Relaxed structures: In2Bi

One point defect at a time was put into In2Bi: In vacancy (11-fold site); Bi vacancy. The perfect cell has 36 atoms. Its lattice was held, and the atoms relaxed.

A neutral In vacancy (11-fold site) in In2Bi (P63/mmc), 36-atom cell, relaxed in PBEsol (VASP):
{"group": "P-62m", "cell": {"a": 9.358, "c": 13.213}, "sites": [["Bi", "2e", 0, 0, 0.2527], ["Bi", "3f", 0, 0.6712, 0], ["Bi", "3g", 0, 0.6668, 0.5], ["Bi", "4h", "1/3", "2/3", 0.248], ["In", "1b", 0, 0, 0.5], ["In", "2c", "1/3", "2/3", 0], ["In", "2d", "1/3", "2/3", 0.5], ["In", "6i", 0, 0.3246, 0.1204], ["In", "6i", 0, 0.3334, 0.3731], ["In", "6i", 0, 0.6652, 0.2485]]}

A neutral Bi vacancy in In2Bi (P63/mmc), 36-atom cell, relaxed in PBEsol (VASP):
{"group": "P-62m", "cell": {"a": 9.358, "c": 13.213}, "sites": [["Bi", "1b", 0, 0, 0.5], ["Bi", "2c", "1/3", "2/3", 0], ["Bi", "2d", "1/3", "2/3", 0.5], ["Bi", "6i", 0, 0.6679, 0.2486], ["In", "2e", 0, 0, 0.2578], ["In", "3f", 0, 0.6905, 0], ["In", "3g", 0, 0.6668, 0.5], ["In", "4h", "1/3", "2/3", 0.2464], ["In", "6i", 0, 0.3317, 0.122], ["In", "6i", 0, 0.3378, 0.3737]]}
